Relaxed structures: AgAl4

Films of AgAl4 with (100) faces were cut to different thicknesses. Each has the bulk's composition, and bare surfaces. Indices refer to the conventional cell of the ordered crystal (C2/m). On the cubic axes of the simpler crystal in which Al and Ag aren't told apart, (100) is of the type {211}. The in-plane lattice was held at the bulk's, and all atoms relaxed.

The (100) surface of AgAl4 (C2/m), 4.1 Å film, relaxed in PBEsol (VASP):
5
Lattice="6.987 0 0 0 2.8549 0 0 0 16.3372" pbc="T T F"
Al 6.575 0 6.957
Al 4.234 1.427 7.014
Ag 2.323 0 8.169
Al 0.411 1.427 9.324
Al 5.058 0 9.38

The (100) surface of AgAl4 (C2/m), 8.2 Å film, relaxed in PBEsol (VASP):
10
Lattice="6.987 0 0 0 2.8549 0 0 0 20.4256" pbc="T T F"
Al 6.351 0 6.673
Ag 1.889 0 7.754
Al 4.207 1.427 7.797
Al 6.805 1.427 9.03
Al 2.311 1.427 10.164
Al 4.657 0 10.261
Al 0.163 0 11.395
Al 2.761 0 12.628
Ag 5.079 1.427 12.672
Al 0.617 1.427 13.753

The (100) surface of AgAl4 (C2/m), 12.3 Å film, relaxed in PBEsol (VASP):
15
Lattice="6.987 0 0 0 2.8549 0 0 0 24.5141" pbc="T T F"
Al 0.021 0 6.441
Al 4.684 1.427 7.37
Ag 2.376 0 8.062
Al 0.033 1.427 8.926
Al 4.676 0 9.849
Al 2.352 1.427 10.567
Al 0.023 0 11.425
Ag 4.645 1.427 12.257
Al 2.28 0 13.089
Al 6.939 1.427 13.947
Al 4.615 0 14.665
Al 2.27 1.427 15.588
Ag 6.914 0 16.452
Al 4.607 1.427 17.144
Al 2.282 0 18.073
